Crystal record: Ta4Si3Ge (Pmmm)

This crystal was derived from Ti4Si3Ge (Pm; itself made from TiSi by substitution) by replacing Ti by Ta.

Method
PBE: plane-wave DFT (VASP), gave the structure
PET-OMAD-S: machine-learned potential, relaxed for itself

Computing times, on virtual CPUs of a shared server
Method | k-points | One run
PBE (VASP) | 9×11×5 | 3.4 min on 2 CPUs
TPSS (VASP) | 9×11×5 | 4.5 min on 4 CPUs
PET-OMAD-S | n/a | under 1 s on 1 CPU
One run is the wall time to compute the 8-atom cell from scratch, at fixed geometry with those k-points, plus any analysis of its bands, orbitals and charges, which differs between methods.

A machine-learned potential finds that this structure, once disturbed, distorts and gains at least 79 meV per atom. The density of states is a broadened average over interpolated bands, and can be 20% or more from the value at the Fermi level itself.

Properties
Property | PBE | PET-OMAD-S
Formation energy (eV/atom) | −0.181 | −0.249
Volume per atom (Å³) | 16.14 | 15.66
Bulk modulus (GPa) | n/a | 181
Density of states at E_F (states/eV per atom) | 0.43 | n/a

It has no band gap in PBE, and the states at the Fermi level are mainly Ta d.

Stability
At 0 K, PET-OMAD-S finds it unstable, with imaginary vibration at the zone centre (down to 98i cm⁻¹).

Structure
The crystal is orthorhombic (Pmmm). Its primitive cell in POSCAR format:
Ta4Si3Ge
1.0
4.7428 0 0.2042
0 -3.5762 0
0.3271 0 -7.6001
Si Ta Ge
3 4 1
Direct
0.4492 0 0.25
0.4492 0 0.75
0.9492 0.5 0.25
0.9493 0 0.4918
0.4493 0.5 0.4989
0.4492 0.5 0.0011
0.9492 0 0.0082
0.9492 0.5 0.75